Relaxed structures: CaAgSb

In CaAgSb, every Sb atom was replaced by P or As. Each began in the structure of CaAgSb, and the atoms and the lattice relaxed within its symmetry.

CaAgSb (P63mc), relaxed in SCAN+rVV10 (VASP):
{"group": "P6_3mc", "cell": {"a": 4.691, "c": 7.645}, "sites": [["Ag", "2b", "1/3", "2/3", 0.1931], ["Ca", "2a", 0, 0, 0.0007], ["Sb", "2b", "1/3", "2/3", 0.7857]]}

CaAgP (P63/mmc), relaxed in LDA (Quantum ESPRESSO):
{"group": "P6_3/mmc", "cell": {"a": 4.235, "c": 7.5}, "sites": [["Ag", "2d", "1/3", "2/3", 0.75], ["Ca", "2a", 0, 0, 0], ["P", "2c", "1/3", "2/3", 0.25]]}

CaAgP (P63/mmc), relaxed in SCAN+rVV10 (VASP):
{"group": "P6_3/mmc", "cell": {"a": 4.297, "c": 7.714}, "sites": [["Ag", "2d", "1/3", "2/3", 0.75], ["Ca", "2a", 0, 0, 0], ["P", "2c", "1/3", "2/3", 0.25]]}

CaAgAs (P63mc), relaxed in LDA (Quantum ESPRESSO):
{"group": "P6_3mc", "cell": {"a": 4.398, "c": 7.271}, "sites": [["Ag", "2b", "1/3", "2/3", 0.206], ["As", "2b", "1/3", "2/3", 0.7846], ["Ca", "2a", 0, 0, 0.489]]}

CaAgAs (P63mc), relaxed in SCAN+rVV10 (VASP):
{"group": "P6_3mc", "cell": {"a": 4.424, "c": 7.736}, "sites": [["Ag", "2b", "1/3", "2/3", 0.2312], ["As", "2b", "1/3", "2/3", 0.7586], ["Ca", "2a", 0, 0, 0.4898]]}

CaAgAs (P63mc), held on the lattice of CaAgSb, relaxed in r2SCAN (VASP):
{"group": "P6_3mc", "cell": {"a": 4.737, "c": 7.739}, "sites": [["Ag", "2b", "1/3", "2/3", 0.2149], ["As", "2b", "1/3", "2/3", 0.7784], ["Ca", "2a", 0, 0, 0.4862]]}

CaAgAs (P63mc), held on the lattice of CaAgSb, relaxed in PBEsol (VASP):
{"group": "P6_3mc", "cell": {"a": 4.694, "c": 7.559}, "sites": [["Ag", "2b", "1/3", "2/3", 0.2069], ["As", "2b", "1/3", "2/3", 0.786], ["Ca", "2a", 0, 0, 0.4866]]}

CaAgAs (P63mc), held on the lattice of CaAgSb, relaxed in LDA (Quantum ESPRESSO):
{"group": "P6_3mc", "cell": {"a": 4.633, "c": 7.432}, "sites": [["Ag", "2b", "1/3", "2/3", 0.2023], ["As", "2b", "1/3", "2/3", 0.7899], ["Ca", "2a", 0, 0, 0.4873]]}

CaAgAs (P63mc), held on the lattice of CaAgSb, relaxed in SCAN+rVV10 (VASP):
{"group": "P6_3mc", "cell": {"a": 4.691, "c": 7.642}, "sites": [["Ag", "2b", "1/3", "2/3", 0.2153], ["As", "2b", "1/3", "2/3", 0.7759], ["Ca", "2a", 0, 0, 0.4884]]}
